Relaxed structures: Cd3Sn3WO12

One point defect at a time was put into Cd3Sn3WO12: O vacancy (site 1 of 4); Cd vacancy; O interstitial. The perfect cell has 38 atoms. Its lattice was held, and the atoms relaxed.

Cd3Sn3WO12 (R3), relaxed in HSE06:
{"group": "R3", "cell": {"a": 9.474, "c": 8.962}, "sites": [["Cd", "9b", 0.1158, 0.4194, 0.0182], ["O", "9b", 0.0114, 0.8383, 0.8739], ["O", "9b", 0.014, 0.7767, 0.4072], ["O", "9b", 0.154, 0.4644, 0.2775], ["O", "9b", 0.192, 0.0582, 0.1074], ["Sn", "9b", 0.0416, 0.7883, 0.6481], ["W", "3a", 0, 0, 0.003]]}

A neutral O vacancy (site 1 of 4) in Cd3Sn3WO12 (R3), 38-atom cell, relaxed in HSE06:
37
Lattice="4.7372 -2.735 5.9744 -4.7372 -2.735 5.9744 0 -5.47 -5.9744" pbc="T T T"
O -1.006 -4.171 -0.5
O 1.771 -5.286 -0.4
Sn 1.649 -7.261 -0.071
Sn -1.952 -5.914 -0.055
Sn 0.786 -3.446 -0.032
O -0.365 -1.791 0.657
O 3.448 -7.169 0.9
O -3.519 -7.873 1.166
O 0.712 -6.873 1.875
O 0.842 -3.998 2.001
O -1.597 -5.351 2.07
Sn 0.831 -8.896 2.7
Sn -3.422 -4.467 2.694
Sn 2.538 -2.958 2.763
Cd -0.826 -2.02 2.909
Cd 3.463 -6.518 3.124
W 0.007 -5.45 3.208
Cd -2.616 -7.892 3.273
O 2.598 -8.474 3.535
O -3.8 -6.127 3.785
O 1.141 -1.772 3.792
O 1.664 -5.384 3.967
O -0.634 -6.894 4.08
O -0.761 -4.112 4.142
O 0.431 -9.465 4.744
O -3.601 -3.737 4.686
O 3.092 -3.014 4.794
Cd 2.231 -5.279 6.071
Cd -0.884 -7.498 6.185
Cd -1.401 -3.433 6.152
O 0.894 -3.53 6.534
O 1.231 -7.46 6.589
O -2.192 -5.459 6.603
O 1.791 -5.291 8.319
O -0.765 -7.091 8.428
O -1.119 -3.897 8.456
W 0.074 -5.46 11.76

A neutral O vacancy (site 1 of 4) in Cd3Sn3WO12 (R3), 38-atom cell, relaxed in PBEsol:
37
Lattice="4.7356 -2.7341 5.9892 -4.7356 -2.7341 5.9892 0 -5.4682 -5.9892" pbc="T T T"
O -1.043 -4.071 -0.551
O 1.829 -5.239 -0.447
Sn 1.654 -7.23 -0.067
Sn -1.972 -5.895 -0.144
Sn 0.773 -3.321 -0.132
O -0.433 -1.734 0.765
O 3.508 -7.144 0.937
O -3.378 -7.895 1.166
O 0.781 -6.789 1.806
O 0.698 -3.979 1.932
O -1.591 -5.381 2.057
Sn -3.429 -4.472 2.714
Sn 0.772 -8.815 2.774
Sn 2.458 -3.084 2.848
Cd -0.884 -2.009 2.96
Cd 3.436 -6.455 3.123
W 0.003 -5.425 3.131
Cd -2.583 -7.963 3.287
O 2.587 -8.394 3.544
O -3.785 -6.231 3.671
O 1.057 -1.826 3.826
O 1.713 -5.075 3.884
O -0.315 -7.073 3.973
O -0.873 -4.31 4.253
O 0.608 -9.597 4.776
O -3.733 -3.986 4.791
O 3.096 -2.923 4.846
W -4.669 -2.73 5.91
Cd -0.875 -7.37 6.145
Cd 2.172 -5.255 6.086
Cd -1.392 -3.47 6.229
O 1.232 -7.405 6.576
O 0.875 -3.524 6.592
O -2.19 -5.494 6.665
O -0.758 -7.109 8.419
O 1.796 -5.281 8.406
O -1.147 -3.956 8.518

A neutral O vacancy (site 1 of 4) in Cd3Sn3WO12 (R3), 38-atom cell, relaxed in r2SCAN:
37
Lattice="4.7401 -2.7367 5.9828 -4.7401 -2.7367 5.9828 0 -5.4734 -5.9828" pbc="T T T"
O -1.012 -4.16 -0.513
O 1.777 -5.286 -0.408
Sn 1.641 -7.267 -0.069
Sn -1.958 -5.921 -0.083
Sn 0.789 -3.44 -0.045
O -0.368 -1.786 0.674
O 3.451 -7.171 0.914
O -3.5 -7.865 1.177
O 0.726 -6.87 1.868
O 0.817 -3.994 1.99
O -1.596 -5.369 2.061
Sn 0.817 -8.892 2.72
Sn -3.414 -4.468 2.698
Sn 2.53 -2.984 2.777
Cd -0.834 -2.027 2.921
Cd 3.469 -6.513 3.125
W 0.005 -5.451 3.204
Cd -2.609 -7.905 3.278
O 2.595 -8.464 3.554
O -3.791 -6.139 3.782
O 1.128 -1.782 3.799
O 1.681 -5.334 3.954
O -0.592 -6.936 4.069
O -0.792 -4.13 4.154
O -3.601 -3.752 4.704
O 0.439 -9.467 4.761
O 3.092 -3.015 4.811
Cd 2.223 -5.281 6.078
Cd -0.881 -7.505 6.189
Cd -1.412 -3.433 6.169
O 0.881 -3.543 6.547
O 1.237 -7.447 6.585
O -2.18 -5.475 6.609
O 1.795 -5.286 8.341
O -0.756 -7.101 8.441
O -1.131 -3.913 8.473
W 0.071 -5.467 11.796

A neutral O vacancy (site 1 of 4) in Cd3Sn3WO12 (R3), 38-atom cell, relaxed in r2SCAN+D3(BJ):
37
Lattice="4.7247 -2.7278 5.9655 -4.7247 -2.7278 5.9655 0 -5.4557 -5.9655" pbc="T T T"
O -1.01 -4.145 -0.516
O 1.772 -5.266 -0.41
Sn 1.629 -7.243 -0.071
Sn -1.955 -5.907 -0.097
Sn 0.787 -3.418 -0.055
O -0.374 -1.78 0.681
O 3.437 -7.144 0.916
O -3.489 -7.835 1.187
O 0.729 -6.844 1.853
O 0.804 -3.98 1.975
O -1.591 -5.363 2.051
Sn 0.808 -8.855 2.716
Sn -3.397 -4.453 2.692
Sn 2.516 -2.984 2.773
Cd -0.837 -2.019 2.917
Cd 3.462 -6.488 3.114
W 0.008 -5.433 3.188
Cd -2.594 -7.883 3.272
O 2.584 -8.429 3.547
O -3.775 -6.124 3.765
O 1.117 -1.781 3.791
O 1.687 -5.285 3.931
O -0.555 -6.936 4.049
O -0.806 -4.129 4.144
O -3.59 -3.756 4.702
O 0.451 -9.441 4.752
O 3.082 -3.001 4.8
Cd 2.207 -5.268 6.059
Cd -0.879 -7.473 6.17
Cd -1.412 -3.412 6.153
O 0.872 -3.536 6.527
O 1.236 -7.419 6.561
O -2.168 -5.458 6.59
O 1.788 -5.265 8.324
O -0.748 -7.077 8.417
O -1.131 -3.906 8.454
W 0.068 -5.45 11.773

A neutral Cd vacancy in Cd3Sn3WO12 (R3), 38-atom cell, spin-polarized, relaxed in HSE06:
37
Lattice="4.7372 -2.735 5.9744 -4.7372 -2.735 5.9744 0 -5.47 -5.9744" pbc="T T T"
O 1.844 -5.374 -0.503
O -0.644 -7.121 -0.413
O -1.011 -4.074 -0.387
Sn 1.336 -7.255 -0.078
Sn -2.062 -5.798 -0.074
Sn 0.853 -3.569 -0.063
O -0.077 -1.678 0.406
O -3.194 -7.568 0.811
O 3.554 -7.313 1.106
O 0.944 -6.848 1.923
O -1.633 -5.536 1.957
O 0.881 -4.099 1.977
Sn -3.363 -4.491 2.681
Sn 2.594 -3.018 2.721
Sn 0.791 -8.87 2.797
Cd -2.535 -7.807 3.079
W 0.08 -5.476 3.179
Cd 3.384 -6.518 3.252
O 1.172 -1.685 3.462
O -3.764 -6.136 3.801
O 2.347 -8.318 3.902
O -0.509 -7.093 3.885
O -1.012 -4.414 4.068
O 1.566 -5.301 4.164
O -3.661 -3.589 4.541
O 0.179 -9.444 4.741
O 2.877 -2.853 4.821
W -0.028 -10.794 5.909
Cd -0.859 -7.479 6.071
Cd -1.335 -3.638 6.076
Cd 2.375 -5.178 6.296
O 1.19 -7.339 6.599
O -2.139 -5.6 6.555
O 0.972 -3.594 6.675
O -1.141 -3.959 8.385
O -0.789 -7.203 8.458
O 1.711 -5.277 8.488

A neutral Cd vacancy in Cd3Sn3WO12 (R3), 38-atom cell, spin-polarized, relaxed in PBEsol:
37
Lattice="4.7356 -2.7341 5.9892 -4.7356 -2.7341 5.9892 0 -5.4682 -5.9892" pbc="T T T"
W -0.003 -5.489 -5.925
O -0.696 -7.138 -0.474
O 1.838 -5.234 -0.503
O -1.084 -3.953 -0.509
Sn 1.41 -7.193 -0.174
Sn -2.213 -5.835 -0.206
Sn 0.801 -3.331 -0.155
O -0.269 -1.625 0.914
O -3.164 -7.691 0.962
O 3.517 -7.111 0.975
O -1.549 -5.538 1.809
O 0.898 -6.799 1.865
O 0.788 -4.079 1.888
Sn 0.798 -8.864 2.847
Sn -3.254 -4.446 2.838
Sn 2.494 -3.074 2.825
W 0.015 -5.476 3.038
Cd -2.569 -7.963 3.157
Cd 3.419 -6.431 3.165
O -3.767 -6.257 3.635
O 2.515 -8.248 3.714
O 1.187 -1.768 3.697
O -0.372 -7.132 3.918
O -1.273 -4.514 3.97
O 1.496 -5.019 4.064
O -3.829 -4.034 4.824
O 0.687 -9.542 4.856
O 3.143 -2.865 4.868
Cd -0.87 -7.478 6.141
Cd -1.315 -3.665 6.069
Cd 2.248 -5.195 6.254
O -2.137 -5.561 6.626
O 0.953 -3.538 6.643
O 1.185 -7.286 6.653
O 1.763 -5.239 8.438
O -1.118 -3.988 8.443
O -0.781 -7.169 8.466

A neutral Cd vacancy in Cd3Sn3WO12 (R3), 38-atom cell, spin-polarized, relaxed in r2SCAN:
37
Lattice="4.7401 -2.7367 5.9828 -4.7401 -2.7367 5.9828 0 -5.4734 -5.9828" pbc="T T T"
O -0.639 -7.134 -0.467
O 1.861 -5.364 -0.489
O -1.01 -4.065 -0.409
Sn 1.366 -7.271 -0.12
Sn -2.066 -5.798 -0.089
Sn 0.86 -3.553 -0.063
O -0.063 -1.695 0.486
O -3.174 -7.562 0.827
O 3.53 -7.325 1.086
O 0.927 -6.831 1.899
O -1.614 -5.563 1.926
O 0.87 -4.095 1.982
Sn -3.317 -4.482 2.72
Sn 2.59 -3.04 2.743
Sn 0.753 -8.828 2.819
Cd -2.571 -7.849 3.102
Cd 3.394 -6.511 3.237
W 0.06 -5.482 3.163
O 1.201 -1.708 3.562
O -3.757 -6.148 3.801
O 2.346 -8.3 3.892
O -0.501 -7.12 3.878
O -1.115 -4.438 4.024
O 1.536 -5.279 4.177
O -3.676 -3.575 4.544
O 0.173 -9.426 4.769
O 2.932 -2.943 4.847
W -0.004 -10.824 5.917
Cd -0.838 -7.501 6.096
Cd -1.352 -3.642 6.061
Cd 2.383 -5.161 6.292
O 1.218 -7.293 6.62
O -2.119 -5.608 6.568
O 0.947 -3.599 6.684
O -1.167 -3.965 8.396
O -0.775 -7.218 8.465
O 1.705 -5.241 8.507

A neutral Cd vacancy in Cd3Sn3WO12 (R3), 38-atom cell, spin-polarized, relaxed in r2SCAN+D3(BJ):
37
Lattice="4.7247 -2.7278 5.9655 -4.7247 -2.7278 5.9655 0 -5.4557 -5.9655" pbc="T T T"
O -0.638 -7.115 -0.482
O 1.857 -5.347 -0.49
O -1.006 -4.051 -0.413
Sn 1.366 -7.252 -0.127
Sn -2.064 -5.781 -0.098
Sn 0.86 -3.54 -0.066
O -0.06 -1.693 0.507
O -3.162 -7.537 0.834
O 3.505 -7.3 1.083
O 0.916 -6.805 1.888
O -1.603 -5.554 1.91
O 0.866 -4.081 1.974
Sn -3.287 -4.466 2.717
Sn 2.578 -3.035 2.739
Sn 0.747 -8.797 2.812
Cd -2.568 -7.83 3.095
Cd 3.39 -6.485 3.226
W 0.056 -5.466 3.15
O 1.187 -1.704 3.552
O -3.742 -6.128 3.788
O 2.344 -8.27 3.871
O -0.499 -7.099 3.872
O -1.138 -4.42 3.994
O 1.526 -5.247 4.168
O -3.67 -3.563 4.536
O 0.18 -9.388 4.764
O 2.929 -2.941 4.837
W -0.004 -10.794 5.907
Cd -1.349 -3.632 6.038
Cd -0.832 -7.483 6.087
Cd 2.379 -5.143 6.276
O -2.104 -5.591 6.548
O 1.22 -7.258 6.601
O 0.936 -3.592 6.665
O -0.766 -7.193 8.443
O -1.167 -3.955 8.377
O 1.711 -5.217 8.49

A neutral O interstitial in Cd3Sn3WO12 (R3), 38-atom cell, relaxed in HSE06:
39
Lattice="4.7372 -2.735 5.9744 -4.7372 -2.735 5.9744 0 -5.47 -5.9744" pbc="T T T"
O -0.726 -7.086 -0.548
O -1.055 -4.026 -0.546
O 1.66 -5.269 -0.441
Sn 1.264 -7.189 -0.072
Sn -2.094 -5.713 -0.138
Sn 0.786 -3.431 -0.067
O -2.878 -7.566 0.719
O 3.144 -7.262 0.729
O -0.191 -1.727 0.785
O -4.124 -7.465 1.408
O -1.617 -5.406 1.905
O 0.846 -4.091 1.944
O 0.646 -6.957 1.952
Sn 0.805 -8.964 2.693
Sn -3.387 -4.475 2.7
Sn 2.553 -3.069 2.692
Cd 3.43 -6.534 3.064
Cd -0.794 -2.007 3.057
W -0.031 -5.501 3.157
Cd -2.586 -7.963 3.294
O 2.478 -8.417 3.685
O 1.298 -1.868 3.737
O -3.749 -6.138 3.777
O 1.574 -5.386 3.972
O -0.929 -4.143 3.958
O -0.739 -6.857 4.098
O 0.291 -9.433 4.745
O -3.625 -3.737 4.664
O 3.229 -3.291 4.691
Cd 2.255 -5.206 6.084
Cd -1.317 -3.71 6.07
Cd -0.951 -7.68 6.152
O 1.154 -7.325 6.551
O -2.155 -5.595 6.575
O 0.911 -3.597 6.555
O -0.756 -7.203 8.379
O 1.845 -5.284 8.357
O -1.121 -3.991 8.431
W -0.082 -5.502 11.665

A neutral O interstitial in Cd3Sn3WO12 (R3), 38-atom cell, relaxed in PBEsol:
39
Lattice="4.7356 -2.7341 5.9892 -4.7356 -2.7341 5.9892 0 -5.4682 -5.9892" pbc="T T T"
O -0.763 -7.144 -0.579
O -1.081 -3.999 -0.593
O 1.687 -5.252 -0.465
Sn -2.148 -5.748 -0.192
Sn 1.281 -7.191 -0.122
Sn 0.781 -3.349 -0.133
O -2.872 -7.618 0.838
O 3.156 -7.203 0.773
O -0.261 -1.693 0.849
O -4.168 -7.395 1.451
O -1.586 -5.456 1.845
O 0.667 -6.917 1.908
O 0.752 -4.064 1.88
Sn 0.798 -8.934 2.712
Sn 2.503 -3.149 2.745
Sn -3.314 -4.477 2.769
Cd 3.465 -6.506 3.066
W -0.036 -5.493 3.089
Cd -0.826 -2.017 3.06
Cd -2.508 -7.987 3.304
O 2.513 -8.365 3.633
O -3.694 -6.216 3.73
O 1.244 -1.859 3.704
O 1.584 -5.123 3.909
O -1.132 -4.245 3.921
O -0.541 -6.935 4.096
O 0.501 -9.494 4.802
O -3.7 -3.923 4.791
O 3.181 -3.14 4.756
W 4.636 -2.752 5.799
Cd 2.209 -5.238 6.087
Cd -1.309 -3.744 6.081
Cd -0.953 -7.624 6.193
O 1.153 -7.298 6.579
O -2.135 -5.619 6.618
O 0.909 -3.604 6.561
O -0.722 -7.205 8.442
O 1.843 -5.272 8.401
O -1.117 -4.015 8.481

A neutral O interstitial in Cd3Sn3WO12 (R3), 38-atom cell, relaxed in r2SCAN:
39
Lattice="4.7401 -2.7367 5.9828 -4.7401 -2.7367 5.9828 0 -5.4734 -5.9828" pbc="T T T"
O -0.753 -7.106 -0.558
O -1.062 -4.028 -0.561
O 1.656 -5.279 -0.457
Sn -2.126 -5.724 -0.156
Sn 1.251 -7.2 -0.085
Sn 0.787 -3.435 -0.078
O 3.134 -7.26 0.731
O -2.868 -7.575 0.804
O -0.185 -1.722 0.801
O -4.174 -7.434 1.436
O 0.641 -6.957 1.939
O -1.611 -5.408 1.89
O 0.825 -4.088 1.93
Sn 0.801 -8.962 2.701
Sn -3.368 -4.468 2.716
Sn 2.548 -3.098 2.703
Cd 3.452 -6.536 3.06
W -0.034 -5.504 3.149
Cd -0.8 -2.006 3.057
Cd -2.576 -7.974 3.283
O 2.49 -8.407 3.668
O 1.289 -1.88 3.737
O -3.728 -6.144 3.782
O 1.594 -5.34 3.95
O -0.967 -4.159 3.958
O -0.707 -6.89 4.098
O -3.609 -3.743 4.695
O 3.236 -3.283 4.705
O 0.35 -9.428 4.784
Cd 2.249 -5.213 6.083
Cd -1.338 -3.718 6.08
Cd -0.953 -7.692 6.162
O 1.152 -7.302 6.556
O -2.142 -5.622 6.581
O 0.897 -3.609 6.553
O -0.739 -7.211 8.399
O 1.852 -5.276 8.37
O -1.12 -4.013 8.455
W -0.082 -5.507 11.707

A neutral O interstitial in Cd3Sn3WO12 (R3), 38-atom cell, relaxed in r2SCAN+D3(BJ):
39
Lattice="4.7247 -2.7278 5.9655 -4.7247 -2.7278 5.9655 0 -5.4557 -5.9655" pbc="T T T"
O -0.76 -7.09 -0.563
O -1.061 -4.013 -0.567
O 1.651 -5.263 -0.46
Sn -2.135 -5.711 -0.169
Sn 1.245 -7.181 -0.094
Sn 0.785 -3.417 -0.088
O 3.122 -7.232 0.737
O -2.861 -7.56 0.822
O -0.186 -1.713 0.81
O -4.166 -7.403 1.45
O 0.639 -6.931 1.924
O -1.604 -5.404 1.871
O 0.807 -4.07 1.913
Sn 0.795 -8.929 2.695
Sn -3.341 -4.452 2.716
Sn 2.534 -3.102 2.701
Cd 3.449 -6.511 3.049
Cd -0.801 -1.996 3.045
W -0.036 -5.486 3.128
Cd -2.558 -7.952 3.273
O 2.486 -8.37 3.646
O 1.278 -1.878 3.723
O -3.704 -6.129 3.769
O 1.594 -5.281 3.924
O -1.001 -4.159 3.933
O -0.677 -6.881 4.087
O -3.6 -3.743 4.694
O 3.224 -3.256 4.699
O 0.38 -9.392 4.787
Cd 2.237 -5.2 6.063
Cd -1.337 -3.712 6.059
Cd -0.951 -7.666 6.151
O 1.149 -7.268 6.539
O 0.888 -3.601 6.53
O -2.13 -5.612 6.564
O 1.845 -5.253 8.349
O -0.726 -7.186 8.383
O -1.116 -4.009 8.439
W -0.081 -5.487 11.691
